Crystal record: SrScAgSSe2 (Cmcm)

The starting structure is a calculated one from the Open Quantum Materials Database.

We optimised the atoms and lattice with plane-wave HSE06 in our DFT code, keeping the symmetry. We then ran MS1 (VASP) on the result. For comparison we relaxed it with r2SCAN (our DFT code) and the machine-learned potential PET-OMat-S.

Computing times, on virtual CPUs of a shared AMD EPYC server
Method | k-points | One run
HSE06 (our DFT code) | 7×7×3 | 53 s on 8 CPUs
HSE06 (VASP) | 4×4×2 | not given
r2SCAN (our DFT code) | 7×7×3 | 90 s on 1 CPU
MS1 (VASP) | 7×7×3 | not given
r2SCAN+D3(BJ)-ATM (our DFT code) | 7×7×3 | 53 s on 1 CPU
HISS (our DFT code) | 4×4×2 | 91 s on 2 CPUs
PET-OMat-S | n/a | under 1 s on 1 CPU
One run is the wall time to compute the 12-atom cell from scratch, at fixed geometry with those k-points, plus any analysis of its bands, orbitals and charges, which differs between methods. Semilocal runs correct the energies, forces and stresses of HSE06 (VASP) for a coarse k-mesh, and a single run's time leaves them out.

The formation energy's elemental references include the S8 molecule. MS1 is a meta-GGA “made simple”, with one fitted parameter. MS1 typically makes a semiconductor's gap 0.6 eV too narrow.

Property | Method and value
Band gap (eV) | HSE06 gives 1.93, r2SCAN gives 1.34, MS1 gives 1.49
Formation energy (eV/atom) | HSE06 gives −1.613, r2SCAN gives −1.664, PET-OMat-S gives −1.426
Volume per atom (Å³) | HSE06 gives 23.04, r2SCAN gives 23.08, PET-OMat-S gives 23.33
Bulk modulus (GPa) | PET-OMat-S gives 51
Harmonic-mean electron mass (m_e) | r2SCAN gives 0.754, MS1 gives 0.736
Harmonic-mean hole mass (m_e) | r2SCAN gives 0.45, MS1 gives 0.48
Shear modulus (GPa) | PET-OMat-S gives 27
Debye temperature from elasticity (K) | PET-OMat-S gives 265

In HSE06 the gap is indirect; the valence edge is mainly Se p, S p and Ag d; the conduction edge is mainly Sc d.

At 0 K, PBEsol in our DFT code finds no imaginary vibration at the zone centre, though PET-OMat-S finds a vibration that is very soft or unstable.

{"space_group": "Cmcm (No. 63)", "abc_angstrom": [4.049, 13.454, 10.152], "angles": [90, 90, 90], "sites": [["S", "4c", 0, 0.08, 0.75], ["Sc", "4a", 0, 0, 0], ["Se", "8f", 0, 0.6379, 0.0432], ["Sr", "4c", 0, 0.2565, 0.25], ["Ag", "4c", 0, 0.5286, 0.25]]}